Relaxed structures: Zr4AuIn3

In Zr4AuIn3, every Au atom was replaced by Cu, Ag or Pt. Each began in the structure of Zr4AuIn3, and the atoms and the lattice relaxed within its symmetry.

Zr4AuIn3 (P4/mmm), relaxed in PBEsol (our DFT code):
{"group": "P4/mmm", "cell": {"a": 3.118, "c": 17.005}, "sites": [["Au", "1c", 0.5, 0.5, 0], ["In", "1d", 0.5, 0.5, 0.5], ["In", "2h", 0.5, 0.5, 0.243], ["Zr", "2g", 0, 0, 0.1144], ["Zr", "2g", 0, 0, 0.3713]]}

Zr4AuIn3 (P4/mmm), relaxed in optPBE-vdW (VASP):
{"group": "P4/mmm", "cell": {"a": 3.174, "c": 17.267}, "sites": [["Au", "1c", 0.5, 0.5, 0], ["In", "1d", 0.5, 0.5, 0.5], ["In", "2h", 0.5, 0.5, 0.2429], ["Zr", "2g", 0, 0, 0.1144], ["Zr", "2g", 0, 0, 0.3712]]}

Zr4AuIn3 (P4/mmm), relaxed in r2SCAN+SOC (our DFT code):
{"group": "P4/mmm", "cell": {"a": 3.143, "c": 17.232}, "sites": [["Au", "1c", 0.5, 0.5, 0], ["In", "1d", 0.5, 0.5, 0.5], ["In", "2h", 0.5, 0.5, 0.2426], ["Zr", "2g", 0, 0, 0.1138], ["Zr", "2g", 0, 0, 0.3714]]}

Zr4AuIn3 (P4/mmm), relaxed in HSE06 (our DFT code):
{"group": "P4/mmm", "cell": {"a": 3.128, "c": 17.343}, "sites": [["Au", "1c", 0.5, 0.5, 0], ["In", "1d", 0.5, 0.5, 0.5], ["In", "2h", 0.5, 0.5, 0.2427], ["Zr", "2g", 0, 0, 0.1146], ["Zr", "2g", 0, 0, 0.371]]}

Zr4CuIn3 (P4/mmm), relaxed in PBEsol (our DFT code):
{"group": "P4/mmm", "cell": {"a": 3.094, "c": 16.761}, "sites": [["Cu", "1c", 0.5, 0.5, 0], ["In", "1d", 0.5, 0.5, 0.5], ["In", "2h", 0.5, 0.5, 0.237], ["Zr", "2g", 0, 0, 0.1053], ["Zr", "2g", 0, 0, 0.3671]]}

Zr4CuIn3 (P4/mmm), relaxed in optPBE-vdW (VASP):
{"group": "P4/mmm", "cell": {"a": 3.153, "c": 16.989}, "sites": [["Cu", "1c", 0.5, 0.5, 0], ["In", "1d", 0.5, 0.5, 0.5], ["In", "2h", 0.5, 0.5, 0.237], ["Zr", "2g", 0, 0, 0.1054], ["Zr", "2g", 0, 0, 0.367]]}

Zr4CuIn3 (P4/mmm), relaxed in r2SCAN+SOC (our DFT code):
{"group": "P4/mmm", "cell": {"a": 3.128, "c": 16.909}, "sites": [["Cu", "1c", 0.5, 0.5, 0], ["In", "1d", 0.5, 0.5, 0.5], ["In", "2h", 0.5, 0.5, 0.2367], ["Zr", "2g", 0, 0, 0.105], ["Zr", "2g", 0, 0, 0.367]]}

Zr4AgIn3 (P4/mmm), relaxed in PBEsol (our DFT code):
{"group": "P4/mmm", "cell": {"a": 3.11, "c": 17.111}, "sites": [["Ag", "1c", 0.5, 0.5, 0], ["In", "1d", 0.5, 0.5, 0.5], ["In", "2h", 0.5, 0.5, 0.2438], ["Zr", "2g", 0, 0, 0.1168], ["Zr", "2g", 0, 0, 0.3708]]}

Zr4AgIn3 (P4/mmm), relaxed in optPBE-vdW (VASP):
{"group": "P4/mmm", "cell": {"a": 3.166, "c": 17.381}, "sites": [["Ag", "1c", 0.5, 0.5, 0], ["In", "1d", 0.5, 0.5, 0.5], ["In", "2h", 0.5, 0.5, 0.2439], ["Zr", "2g", 0, 0, 0.1171], ["Zr", "2g", 0, 0, 0.3708]]}

Zr4AgIn3 (P4/mmm), relaxed in r2SCAN+SOC (our DFT code):
{"group": "P4/mmm", "cell": {"a": 3.138, "c": 17.341}, "sites": [["Ag", "1c", 0.5, 0.5, 0], ["In", "1d", 0.5, 0.5, 0.5], ["In", "2h", 0.5, 0.5, 0.2438], ["Zr", "2g", 0, 0, 0.1171], ["Zr", "2g", 0, 0, 0.3708]]}

Zr4PtIn3 (P4/mmm), relaxed in PBEsol (our DFT code):
{"group": "P4/mmm", "cell": {"a": 3.101, "c": 16.961}, "sites": [["In", "1d", 0.5, 0.5, 0.5], ["In", "2h", 0.5, 0.5, 0.2404], ["Pt", "1c", 0.5, 0.5, 0], ["Zr", "2g", 0, 0, 0.1085], ["Zr", "2g", 0, 0, 0.371]]}

Zr4PtIn3 (P4/mmm), relaxed in optPBE-vdW (VASP):
{"group": "P4/mmm", "cell": {"a": 3.161, "c": 17.162}, "sites": [["In", "1d", 0.5, 0.5, 0.5], ["In", "2h", 0.5, 0.5, 0.2398], ["Pt", "1c", 0.5, 0.5, 0], ["Zr", "2g", 0, 0, 0.108], ["Zr", "2g", 0, 0, 0.3706]]}

Zr4PtIn3 (P4/mmm), relaxed in r2SCAN+SOC (our DFT code):
{"group": "P4/mmm", "cell": {"a": 3.133, "c": 17.118}, "sites": [["In", "1d", 0.5, 0.5, 0.5], ["In", "2h", 0.5, 0.5, 0.2398], ["Pt", "1c", 0.5, 0.5, 0], ["Zr", "2g", 0, 0, 0.1077], ["Zr", "2g", 0, 0, 0.3708]]}

Zr4PtIn3 (P4/mmm), relaxed in HSE06 (our DFT code):
{"group": "P4/mmm", "cell": {"a": 3.119, "c": 17.187}, "sites": [["In", "1d", 0.5, 0.5, 0.5], ["In", "2h", 0.5, 0.5, 0.24], ["Pt", "1c", 0.5, 0.5, 0], ["Zr", "2g", 0, 0, 0.1078], ["Zr", "2g", 0, 0, 0.3712]]}

Zr4CuIn3 (P4/mmm), held on the lattice of Zr4AuIn3, relaxed in r2SCAN (our DFT code):
{"group": "P4/mmm", "cell": {"a": 3.143, "c": 17.264}, "sites": [["Cu", "1c", 0.5, 0.5, 0], ["In", "1d", 0.5, 0.5, 0.5], ["In", "2h", 0.5, 0.5, 0.2364], ["Zr", "2g", 0, 0, 0.1045], ["Zr", "2g", 0, 0, 0.3668]]}

Zr4CuIn3 (P4/mmm), held on the lattice of Zr4AuIn3, relaxed in PBEsol (our DFT code):
{"group": "P4/mmm", "cell": {"a": 3.118, "c": 17.006}, "sites": [["Cu", "1c", 0.5, 0.5, 0], ["In", "1d", 0.5, 0.5, 0.5], ["In", "2h", 0.5, 0.5, 0.2367], ["Zr", "2g", 0, 0, 0.1049], ["Zr", "2g", 0, 0, 0.3669]]}

Zr4CuIn3 (P4/mmm), held on the lattice of Zr4AuIn3, relaxed in optPBE-vdW (VASP):
{"group": "P4/mmm", "cell": {"a": 3.174, "c": 17.267}, "sites": [["Cu", "1c", 0.5, 0.5, 0], ["In", "1d", 0.5, 0.5, 0.5], ["In", "2h", 0.5, 0.5, 0.2367], ["Zr", "2g", 0, 0, 0.105], ["Zr", "2g", 0, 0, 0.3667]]}

Zr4CuIn3 (P4/mmm), held on the lattice of Zr4AuIn3, relaxed in r2SCAN+SOC (our DFT code):
{"group": "P4/mmm", "cell": {"a": 3.143, "c": 17.233}, "sites": [["Cu", "1c", 0.5, 0.5, 0], ["In", "1d", 0.5, 0.5, 0.5], ["In", "2h", 0.5, 0.5, 0.2365], ["Zr", "2g", 0, 0, 0.1046], ["Zr", "2g", 0, 0, 0.3669]]}
